Crystal record: TiSiO4 (P63)

TiSiO4 was built from GeSiO4 (P63; itself made from SiO2 by substitution) by replacing Ge by Ti.

Method
We optimised the atoms and lattice with plane-wave PBEsol in VASP, keeping the symmetry. For comparison we relaxed it with the machine-learned potential SevenNet-0.

Computing times, on virtual CPUs of a shared server
Method | k-points | One run
PBEsol (VASP) | 6×6×3 | 2.9 min on 1 CPU
SevenNet-0 | n/a | under 1 s on 1 CPU
One run is the wall time to compute the 12-atom cell from scratch, at fixed geometry with those k-points, plus any analysis of its bands, orbitals and charges, which differs between methods.

The relaxed crystal lies within 0.1 Å of the higher symmetry P63mc. In a test of crystals so near a higher symmetry, about one in twenty had stopped over 1 meV per atom short of its minimum.

Properties
Band gap (eV): PBEsol gives 4.09
Formation energy (eV/atom): PBEsol gives −2.962, SevenNet-0 gives −2.960
Volume per atom (Å³): PBEsol gives 20.60, SevenNet-0 gives 20.90
Harmonic-mean electron mass (m_e): PBEsol gives 2.774

In PBEsol the gap is nearly direct; the valence edge is mainly O p; the conduction edge is mainly Ti d.

Stability
At 0 K, SevenNet-0 finds a vibration that is very soft or unstable.

Structure
The crystal is hexagonal, P63 (No. 173), with a = 5.594 Å, c = 9.121 Å. Its sites are O 6c (0.0167, 0.5115, 0.497), 2b (1/3, 2/3, 0.259); Si 2b (1/3, 2/3, 0.438); Ti 2b (1/3, 2/3, 0.062). Ti has 4 O at 1.80 Å; Si has 4 O at 1.63 Å.